Relaxed structures: CaHfCu7Hg3

In CaHfCu7Hg3, every Cu atom was replaced by Pd or Ag. Each began in the structure of CaHfCu7Hg3, and the atoms and the lattice relaxed within its symmetry.

CaHfPd7Hg3 (Pm), held on the lattice of CaHfCu7Hg3, relaxed in PBEsol (VASP):
{"group": "Pm", "cell": {"a": 4.949, "b": 4.088, "c": 9.7, "beta": 95.33}, "sites": [["Ca", "1a", 0.2659, 0, 0.2393], ["Hf", "1a", 0.8167, 0, 0.7203], ["Hg", "1b", 0.4148, 0.5, 0.7536], ["Hg", "1b", 0.8312, 0.5, 0.271], ["Hg", "1b", 0.9033, 0.5, 0.9385], ["Pd", "1a", 0.2502, 0, 0.9022], ["Pd", "1a", 0.2848, 0, 0.5852], ["Pd", "1a", 0.7396, 0, 0.436], ["Pd", "1a", 0.7589, 0, 0.0863], ["Pd", "1b", 0.3857, 0.5, 0.4283], ["Pd", "1b", 0.4109, 0.5, 0.0663], ["Pd", "1b", 0.938, 0.5, 0.5729]]}
